Magnetic moments of Sr2VCrO5 (Ima2)

The starting structure is that of Sr2MnGaO5 (Ima2), with Mn replaced by V, and Ga replaced by Cr.

Method
VASP relaxed the atoms and the lattice in PBE+U, with PBE PAW potentials (O, V_pv, Cr_pv, Sr_sv), a 520 eV cutoff, Gaussian smearing of 0.05 eV, U = 3.25 eV on V d, U = 3.7 eV on Cr d and 4×4×4 k-points along the computed cell's own vectors. r2SCAN was run once at that geometry, with no U, from the same starting spins. Its potential for Cr has the 3p shell in the core. The spins are collinear and spin–orbit coupling is left out, so no moment has an orbital part. An atom's moment is the part within a sphere round it, so the atoms' moments needn't add up to the cell's. In a test, such moments on V to Ni lay typically 0.2 to 0.4 μB from measured ordered moments. In a test, a search of spin orders like the one below ended with antiparallel spins for three in four known antiferromagnets, and with parallel ones for seven in eight ferromagnets.

Computing times, on virtual CPUs of a shared Intel Xeon server
Method | k-points | Work | Runs | Total CPU time
PBE+U (VASP) | 4×4×4 | 1 cell of 18 atoms, relaxed | 5 | 91 min
r2SCAN (VASP) | 4×4×4 | 1 cell of 18 atoms, fixed geometry | 1 | 44 min
A total includes any relaxation, mostly from another method's geometry, and further runs for band edges, spin states, other properties or references, whose cells and meshes can differ.

The PBE+U formation energy is against the pure elements, each relaxed by the same method but with no U on V or Cr. It includes the fitted corrections of Wang et al. (2021) that the Materials Project uses: −0.687 eV for each O, −1.700 eV for each V and −1.999 eV for each Cr. In a test on known compounds, such values lay typically 0.05 eV per atom from measured enthalpies, and over 0.18 in one case of ten. It doesn't show whether the crystal is stable against other compounds.

Structure
The crystal is orthorhombic, Ima2 (No. 46), with a = 15.920 Å, b = 5.738 Å, c = 5.582 Å. These and the sites are of the conventional cell, and the computed one has 18 atoms.

Element | Site | Position | Spin moment in PBE+U (μB) | Spin moment in r2SCAN (μB)
O | 8c | 0.1371, 0.5419, 0.4846 | −0.01 | 0.02
O | 8c | 0.0086, 0.2486, 0.2437 | −0.01 | −0.02
O | 4b | 1/4, 0.1309, 0.3758 | −0.03 | −0.01
V | 4a | 0, 0, 0.9923 | 1.87 | 1.78
Cr | 4b | 1/4, 0.0691, 0.0339 | 2.92 | 2.92
Sr | 8c | 0.6076, 0.0169, 0.4942 | 0.00 | 0.01

Results
Net spin moment of the 18-atom cell: PBE+U gives 10.00 μB, r2SCAN gives 10.00 μB
Formation energy: PBE+U gives −2.711 eV/atom
Volume: PBE+U gives 14.16 Å³ per atom

In PBE+U the state given has parallel spins, and a gap at the computed k-points. Its spins started with sizes of 3 μB on V and 4 μB on Cr. The crystal was first relaxed from a start with parallel spins, and two other patterns of signs were then tried at that geometry. The first state is the one given. The nearest other had antiparallel spins that cancel, and lay 5 meV per atom of Cr or V above it. So small a difference leaves the true order open. The relaxation kept the symmetry of the atoms and their starting spins. Any distortions of under 0.02 Å were then averaged out.